Relaxed structures: Sc4HfPd5

Films of Sc4HfPd5 were cut with (110) or (101) faces. Each has the bulk's composition, and bare surfaces. Indices refer to the conventional cell of the ordered crystal (P4/mmm). On the cubic axes of the simpler crystal in which Sc and Hf aren't told apart, (110) is of the type {110} and (101) is of the type {510}. The in-plane lattice was held at the bulk's, and all atoms relaxed.

Sc4HfPd5 (P4/mmm), relaxed in PBEsol:
{"group": "P4/mmm", "cell": {"a": 3.264, "c": 16.457}, "sites": [["Hf", "1a", 0, 0, 0], ["Pd", "1d", 0.5, 0.5, 0.5], ["Pd", "2h", 0.5, 0.5, 0.0979], ["Pd", "2h", 0.5, 0.5, 0.3015], ["Sc", "2g", 0, 0, 0.2034], ["Sc", "2g", 0, 0, 0.4009]]}

The (110) surface of Sc4HfPd5 (P4/mmm), 9.2 Å film, relaxed in r2SCAN:
40
Lattice="16.6099 0 0 0 4.6582 0 0 0 19.9236" pbc="T T F"
Hf 0 2.329 6.387
Sc 3.326 2.329 6.425
Sc 13.284 2.329 6.425
Sc 6.636 2.329 6.498
Sc 9.974 2.329 6.498
Pd 1.589 0 6.658
Pd 4.969 0 6.737
Pd 11.641 0 6.737
Pd 15.021 0 6.658
Pd 8.305 0 6.753
Pd 1.527 2.329 8.613
Pd 15.083 2.329 8.613
Hf 0 0 8.806
Sc 3.31 0 8.814
Sc 6.632 0 8.838
Sc 9.978 0 8.838
Sc 13.3 0 8.814
Pd 4.942 2.329 8.771
Pd 8.305 2.329 8.76
Pd 11.668 2.329 8.771
Hf 0 2.329 11.118
Sc 3.31 2.329 11.109
Sc 6.632 2.329 11.086
Sc 9.978 2.329 11.086
Sc 13.3 2.329 11.109
Pd 4.942 0 11.153
Pd 8.305 0 11.163
Pd 11.668 0 11.153
Pd 1.527 0 11.31
Pd 15.083 0 11.31
Pd 4.969 2.329 13.187
Pd 8.305 2.329 13.171
Pd 11.641 2.329 13.187
Pd 1.589 2.329 13.265
Pd 15.021 2.329 13.265
Sc 6.636 0 13.426
Sc 9.974 0 13.426
Hf 0 0 13.536
Sc 3.326 0 13.499
Sc 13.284 0 13.499

The (110) surface of Sc4HfPd5 (P4/mmm), 9.2 Å film, relaxed in PBEsol:
40
Lattice="16.4566 0 0 0 4.6158 0 0 0 19.9236" pbc="T T F"
Hf 0 2.308 6.365
Sc 3.298 2.308 6.424
Sc 13.159 2.308 6.424
Sc 6.574 2.308 6.526
Sc 9.883 2.308 6.526
Pd 1.576 0 6.657
Pd 14.88 0 6.657
Pd 4.917 0 6.765
Pd 8.228 0 6.788
Pd 11.54 0 6.765
Pd 1.519 2.308 8.566
Pd 14.937 2.308 8.566
Hf 0 0 8.81
Sc 3.256 0 8.827
Sc 13.2 0 8.827
Pd 4.876 2.308 8.77
Pd 8.228 2.308 8.766
Pd 11.58 2.308 8.77
Sc 6.56 0 8.858
Sc 9.896 0 8.858
Hf 0 2.308 11.113
Sc 3.256 2.308 11.096
Sc 6.56 2.308 11.066
Sc 9.896 2.308 11.066
Sc 13.2 2.308 11.096
Pd 4.876 0 11.154
Pd 8.228 0 11.157
Pd 11.58 0 11.154
Pd 1.519 0 11.357
Pd 14.937 0 11.357
Pd 8.228 2.308 13.135
Pd 4.917 2.308 13.158
Pd 11.54 2.308 13.158
Pd 1.576 2.308 13.267
Pd 14.88 2.308 13.267
Sc 6.574 0 13.397
Sc 9.883 0 13.397
Sc 3.298 0 13.5
Sc 13.159 0 13.5
Hf 0 0 13.559

The (101) surface of Sc4HfPd5 (P4/mmm), 12.8 Å film, relaxed in r2SCAN:
40
Lattice="16.9333 0 0 0 3.2938 0 0 0 25.1791" pbc="T T F"
Pd 1.435 1.647 6.546
Sc 9.636 0 6.702
Sc 13.012 0 7.202
Pd 4.592 1.647 7.287
Hf 16.527 0 7.649
Pd 7.986 1.647 8.029
Sc 2.72 0 8.339
Pd 11.105 1.647 8.297
Pd 14.603 1.647 8.68
Sc 5.911 0 8.976
Pd 0.523 1.647 9.725
Sc 9.186 0 9.847
Sc 12.425 0 10.338
Pd 3.961 1.647 10.303
Hf 15.573 0 10.905
Pd 7.142 1.647 11.033
Sc 1.989 0 11.55
Pd 10.615 1.647 11.666
Sc 5.218 0 12.238
Pd 13.791 1.647 12.427
Pd 16.871 1.647 12.752
Sc 8.512 0 12.942
Pd 3.114 1.647 13.513
Sc 11.74 0 13.629
Pd 6.587 1.647 14.147
Hf 15.09 0 14.275
Sc 1.304 0 14.841
Pd 9.768 1.647 14.876
Sc 4.543 0 15.332
Pd 13.206 1.647 15.454
Sc 7.818 0 16.203
Pd 16.06 1.647 16.499
Sc 11.009 0 16.84
Pd 2.624 1.647 16.882
Pd 5.744 1.647 17.15
Hf 14.135 0 17.53
Pd 9.137 1.647 17.892
Sc 0.717 0 17.977
Sc 4.094 0 18.478
Pd 12.294 1.647 18.633

The (101) surface of Sc4HfPd5 (P4/mmm), 12.8 Å film, relaxed in PBEsol:
40
Lattice="16.7771 0 0 0 3.2639 0 0 0 25.1791" pbc="T T F"
Pd 1.449 1.632 6.602
Sc 9.535 0 6.738
Sc 12.881 0 7.242
Pd 4.537 1.632 7.328
Hf 16.371 0 7.662
Pd 7.898 1.632 8.061
Sc 2.692 0 8.388
Pd 10.977 1.632 8.359
Pd 14.456 1.632 8.732
Sc 5.848 0 9.004
Pd 0.53 1.632 9.722
Sc 9.1 0 9.867
Sc 12.326 0 10.348
Pd 3.929 1.632 10.342
Hf 15.431 0 10.916
Pd 7.067 1.632 11.04
Sc 1.967 0 11.56
Pd 10.522 1.632 11.67
Sc 5.165 0 12.254
Pd 13.641 1.632 12.429
Pd 16.739 1.632 12.75
Sc 8.437 0 12.925
Pd 3.08 1.632 13.509
Sc 11.635 0 13.619
Pd 6.536 1.632 14.139
Hf 14.949 0 14.264
Sc 1.277 0 14.831
Pd 9.674 1.632 14.837
Sc 4.503 0 15.313
Pd 13.073 1.632 15.457
Sc 7.754 0 16.175
Pd 15.924 1.632 16.447
Sc 10.911 0 16.791
Pd 2.626 1.632 16.82
Pd 5.704 1.632 17.118
Hf 14.009 0 17.517
Sc 0.722 0 17.937
Pd 9.065 1.632 17.851
Sc 4.067 0 18.441
Pd 12.154 1.632 18.577
